Crystal record: RuNi2Zn3 (P4/mmm)

RuNi2Zn3 was modelled from RuNi2Ga3 (P4/mmm) by replacing Ga by Zn.

The geometry is from r2SCAN (our DFT code, 500 eV cutoff) under symmetry constraints. Values from the hybrid HSE06 (our DFT code), PBEsol (our DFT code) and the machine-learned potential MACE-MPA-0 follow a separate relaxation.

Computing times, on virtual CPUs of a shared AMD EPYC server
Method | k-points | One run
r2SCAN (our DFT code) | 12×12×5 | 39 s on 1 CPU
r2SCAN (VASP) | 12×12×5 | not given
PBEsol (our DFT code) | 12×12×5 | 31 s on 1 CPU
MVS (VASP) | 12×12×5 | not given
r2SCAN (our DFT code, second run) | 12×12×5 | 82 s on 2 CPUs
HISS (our DFT code) | 10×10×4 | 59 s on 4 CPUs
HSE06 (our DFT code) | 10×10×4 | 52 s on 4 CPUs
MACE-MPA-0 | n/a | under 1 s on 1 CPU
One run is the wall time to compute the 6-atom cell from scratch, at fixed geometry with those k-points, plus any analysis of its bands, orbitals and charges, which differs between methods.

A machine-learned potential finds that this structure, once disturbed, distorts and gains at least 8 meV per atom. The properties listed below are for a state with no moment on Ni. HSE06 tends to make a metal's bands too wide and its moments too large, so a GGA is often nearer to measurement. The density of states is a broadened average over interpolated bands, and can be 20% or more from the value at the Fermi level itself.

The crystal is tetragonal (P4/mmm). Its primitive cell in fractional coordinates:
a, b, c = 2.898, 2.898, 8.692 Å; α, β, γ = 90°, 90°, 90°
Ni 0 0 0.342
Ni 0 0 0.658
Zn 0.5 0.5 0.5
Zn 0.5 0.5 0.1807
Zn 0.5 0.5 0.8193
Ru 0 0 0

Property | r2SCAN | HSE06 | PBEsol | MACE-MPA-0
Formation energy (eV/atom) | −0.124 | −0.118 | −0.125 | −0.130
Volume per atom (Å³) | 12.17 | 12.35 | 12.05 | 12.68
Bulk modulus (GPa) | n/a | n/a | n/a | 144
Density of states at E_F (states/eV per atom) | 0.78 | 0.52 | 0.80 | n/a
Highest phonon at Γ (cm⁻¹) | n/a | n/a | 251 | 205

It has no band gap in r2SCAN, and the states at the Fermi level are mainly Ru d and Ni d. It has none in HISS or HSE06 either.

At 0 K, PBEsol finds almost no stiffness against one strain.